Relaxed structures: ZrNCl

In a sheet of ZrNCl, one Cl atom in 8 was replaced by Se, Br or I. All runs used one cell of 24 atoms, in which the atoms and the in-plane lattice relaxed.

Se substituting for Cl in a sheet of ZrNCl, 1 in 8, spin-polarized, relaxed in PBEsol (VASP):
24
Lattice="7.1834 0 0 -3.5917 6.221 0 0 0 19.2175" pbc="T T F"
Cl 1.796 1.037 6.503
Cl 5.388 1.034 6.509
Cl 0.002 4.149 6.509
Cl 3.589 4.149 6.509
Zr 0.001 0.001 8.294
Zr 3.59 0.001 8.294
Zr -1.796 3.11 8.308
Zr 1.796 3.109 8.294
N 0.005 2.071 8.743
N 3.586 2.071 8.743
N -1.796 5.19 8.743
N 1.796 5.184 8.74
N -1.796 3.11 10.457
N 1.796 3.127 10.452
N 0.014 6.213 10.452
N 3.578 6.213 10.452
Zr 0.007 2.07 10.921
Zr 3.585 2.07 10.921
Zr -1.796 5.192 10.921
Zr 1.796 5.184 10.925
Cl 5.388 1.032 12.696
Cl 0.004 4.15 12.696
Cl 3.587 4.15 12.696
Se 1.796 1.037 12.832

Br substituting for Cl in a sheet of ZrNCl, 1 in 8, relaxed in PBEsol (VASP):
24
Lattice="7.1892 0 0 -3.5946 6.226 0 0 0 19.2175" pbc="T T F"
Cl 1.797 1.038 6.515
Cl 5.392 1.035 6.514
Cl 0.002 4.152 6.514
Cl 3.592 4.152 6.514
Zr 0.001 0.001 8.301
Zr 3.594 0.001 8.301
Zr -1.797 3.113 8.293
Zr 1.797 3.112 8.301
N -0.001 2.076 8.744
N 3.595 2.076 8.744
N -1.797 5.187 8.744
N 1.797 5.188 8.751
N 0.004 0.002 10.458
N 3.591 0.002 10.458
N -1.797 3.113 10.451
N 1.797 3.109 10.458
Zr -0.005 2.078 10.902
Zr 3.6 2.078 10.902
Zr -1.797 5.182 10.902
Zr 1.797 5.188 10.903
Cl 5.392 1.04 12.684
Cl -0.002 4.15 12.684
Cl 3.596 4.15 12.684
Br 1.797 1.038 12.886

I substituting for Cl in a sheet of ZrNCl, 1 in 8, relaxed in PBEsol (VASP):
24
Lattice="7.202 0 0 -3.601 6.2371 0 0 0 19.2175" pbc="T T F"
Cl 1.801 1.04 6.51
Cl 5.402 1.034 6.508
Cl 0.005 4.161 6.508
Cl 3.596 4.161 6.508
Zr 0.002 0.001 8.294
Zr 3.599 0.001 8.294
Zr -1.801 3.119 8.279
Zr 1.801 3.116 8.294
N -0.001 2.08 8.73
N 3.602 2.08 8.73
N -1.801 5.196 8.73
N 1.801 5.198 8.745
N -1.801 3.119 10.435
N 0.008 0.005 10.451
N 3.593 0.005 10.451
N 1.801 3.109 10.451
Zr -0.01 2.085 10.889
Zr 3.611 2.085 10.889
Zr -1.801 5.186 10.889
Zr 1.801 5.198 10.89
Cl 5.402 1.044 12.662
Cl -0.004 4.156 12.662
Cl 3.605 4.156 12.662
I 1.801 1.04 13.146
